Relaxed structures: ScInN2

In ScInN2, every In atom was replaced by Al or Y. Each began in the structure of ScInN2, and the atoms and the lattice relaxed within its symmetry.

ScInN2 (P4/nmm), relaxed in r2SCAN (VASP):
{"group": "P4/nmm", "origin": 2, "cell": {"a": 3.245, "c": 9.183}, "sites": [["In", "2c", 0.25, 0.25, 0.1276], ["N", "2c", 0.25, 0.25, 0.3824], ["N", "2c", 0.25, 0.25, 0.8723], ["Sc", "2c", 0.25, 0.25, 0.6223]]}

ScAlN2 (P4/nmm), relaxed in r2SCAN (VASP):
{"group": "P4/nmm", "origin": 2, "cell": {"a": 3.081, "c": 8.44}, "sites": [["Al", "2c", 0.25, 0.25, 0.1172], ["N", "2c", 0.25, 0.25, 0.3602], ["N", "2c", 0.25, 0.25, 0.8893], ["Sc", "2c", 0.25, 0.25, 0.6369]]}

ScYN2 (P4/nmm), relaxed in PBEsol (VASP):
{"group": "P4/nmm", "origin": 2, "cell": {"a": 3.322, "c": 9.314}, "sites": [["N", "2c", 0.25, 0.25, 0.3851], ["N", "2c", 0.25, 0.25, 0.8639], ["Sc", "2c", 0.25, 0.25, 0.6166], ["Y", "2c", 0.25, 0.25, 0.1336]]}

ScYN2 (P4/nmm), held on the lattice of ScInN2, relaxed in r2SCAN (VASP):
{"group": "P4/nmm", "origin": 2, "cell": {"a": 3.245, "c": 9.183}, "sites": [["N", "2c", 0.25, 0.25, 0.3843], ["N", "2c", 0.25, 0.25, 0.8647], ["Sc", "2c", 0.25, 0.25, 0.6176], ["Y", "2c", 0.25, 0.25, 0.1325]]}

ScYN2 (P4/nmm), held on the lattice of ScInN2, relaxed in PBEsol (VASP):
{"group": "P4/nmm", "origin": 2, "cell": {"a": 3.228, "c": 9.139}, "sites": [["N", "2c", 0.25, 0.25, 0.3842], ["N", "2c", 0.25, 0.25, 0.8648], ["Sc", "2c", 0.25, 0.25, 0.6176], ["Y", "2c", 0.25, 0.25, 0.1324]]}
